Relaxed structures: LuZn

In LuZn, every Zn atom was replaced by Mg, Cd or Hg. Each began in the structure of LuZn, and the atoms and the lattice relaxed within its symmetry.

LuZn (Pm-3m), relaxed in PBEsol (VASP):
{"group": "Pm-3m", "cell": {"a": 3.434}, "sites": [["Lu", "1a", 0, 0, 0], ["Zn", "1b", 0.5, 0.5, 0.5]]}

LuZn (Pm-3m), relaxed in LDA (GPAW):
{"group": "Pm-3m", "cell": {"a": 3.378}, "sites": [["Lu", "1a", 0, 0, 0], ["Zn", "1b", 0.5, 0.5, 0.5]]}

LuZn (Pm-3m), relaxed in SCAN (VASP):
{"group": "Pm-3m", "cell": {"a": 3.433}, "sites": [["Lu", "1a", 0, 0, 0], ["Zn", "1b", 0.5, 0.5, 0.5]]}

LuZn (Pm-3m), relaxed in optB88-vdW (SIESTA):
{"group": "Pm-3m", "cell": {"a": 3.448}, "sites": [["Lu", "1a", 0, 0, 0], ["Zn", "1b", 0.5, 0.5, 0.5]]}

LuMg (Pm-3m), relaxed in optB88-vdW (SIESTA):
{"group": "Pm-3m", "cell": {"a": 3.685}, "sites": [["Lu", "1a", 0, 0, 0], ["Mg", "1b", 0.5, 0.5, 0.5]]}

LuCd (Pm-3m), relaxed in PBEsol (VASP):
{"group": "Pm-3m", "cell": {"a": 3.612}, "sites": [["Cd", "1b", 0.5, 0.5, 0.5], ["Lu", "1a", 0, 0, 0]]}

LuCd (Pm-3m), relaxed in LDA (GPAW):
{"group": "Pm-3m", "cell": {"a": 3.552}, "sites": [["Cd", "1b", 0.5, 0.5, 0.5], ["Lu", "1a", 0, 0, 0]]}

LuCd (Pm-3m), relaxed in optB88-vdW (SIESTA):
{"group": "Pm-3m", "cell": {"a": 3.631}, "sites": [["Cd", "1b", 0.5, 0.5, 0.5], ["Lu", "1a", 0, 0, 0]]}

LuHg (Pm-3m), relaxed in LDA (GPAW):
{"group": "Pm-3m", "cell": {"a": 3.549}, "sites": [["Hg", "1b", 0.5, 0.5, 0.5], ["Lu", "1a", 0, 0, 0]]}

LuHg (Pm-3m), relaxed in SCAN (VASP):
{"group": "Pm-3m", "cell": {"a": 3.575}, "sites": [["Hg", "1b", 0.5, 0.5, 0.5], ["Lu", "1a", 0, 0, 0]]}

LuHg (Pm-3m), relaxed in optB88-vdW (SIESTA):
{"group": "Pm-3m", "cell": {"a": 3.589}, "sites": [["Hg", "1b", 0.5, 0.5, 0.5], ["Lu", "1a", 0, 0, 0]]}

LuCd (Pm-3m), held on the lattice of LuZn, relaxed in PBEsol (VASP):
{"group": "Pm-3m", "cell": {"a": 3.434}, "sites": [["Cd", "1b", 0.5, 0.5, 0.5], ["Lu", "1a", 0, 0, 0]]}

LuCd (Pm-3m), held on the lattice of LuZn, relaxed in LDA (GPAW):
{"group": "Pm-3m", "cell": {"a": 3.378}, "sites": [["Cd", "1b", 0.5, 0.5, 0.5], ["Lu", "1a", 0, 0, 0]]}

LuCd (Pm-3m), held on the lattice of LuZn, relaxed in optB88-vdW (SIESTA):
{"group": "Pm-3m", "cell": {"a": 3.448}, "sites": [["Cd", "1b", 0.5, 0.5, 0.5], ["Lu", "1a", 0, 0, 0]]}
